Crystal record: Ga4SSeTe4 (R3m)

This crystal was derived from Sb4SSeTe4 (R3m; itself made from Sb2Te3 by substitution) by replacing Sb by Ga.

r2SCAN+rVV10: meta-GGA DFT (VASP), gave the structure
rev-vdW-DF2: plane-wave DFT (VASP), relaxed for itself

Computing times, on virtual CPUs of a shared Intel Xeon server
Method | k-points | One run
r2SCAN+rVV10 (VASP) | 8×8×8 | 5.5 min on 16 CPUs
rev-vdW-DF2 (VASP) | 8×8×8 | 2.1 min on 12 CPUs
HSE06 (VASP) | 5×5×5 | 87 min on 16 CPUs
One run is the wall time to compute the 10-atom cell from scratch, at fixed geometry with those k-points, plus any analysis of its bands, orbitals and charges, which differs between methods.

A machine-learned potential finds that this structure, once disturbed, distorts and gains at least 55 meV per atom. The formation energy's elemental references include the S8 molecule. The density of states is a broadened average over interpolated bands, and can be 20% or more from the value at the Fermi level itself.

Method | Formation energy (eV/atom) | Volume per atom (Å³) | Density of states at E_F (states/eV per atom)
r2SCAN+rVV10 | −0.295 | 24.96 | 0.31
rev-vdW-DF2 | −0.249 | 24.99 | 0.38

It has no band gap in r2SCAN+rVV10, and the states at the Fermi level are mainly Te p.

The crystal is trigonal (R3m). Its primitive cell in POSCAR format:
Ga4SSeTe4
1.0
3.8411 0 0
-1.9205 -3.3265 0
0 2.2176 -19.5377
S Se Ga Te
1 1 4 4
Direct
0.0018 0.0037 0.0055
0.3841 0.7682 0.1523
0.3094 0.6187 0.9281
0.1977 0.3953 0.593
0.7989 0.5979 0.3968
0.6973 0.3947 0.092
0.1066 0.2132 0.3199
0.89 0.7801 0.6701
0.6158 0.2315 0.8473
0.4983 0.9967 0.495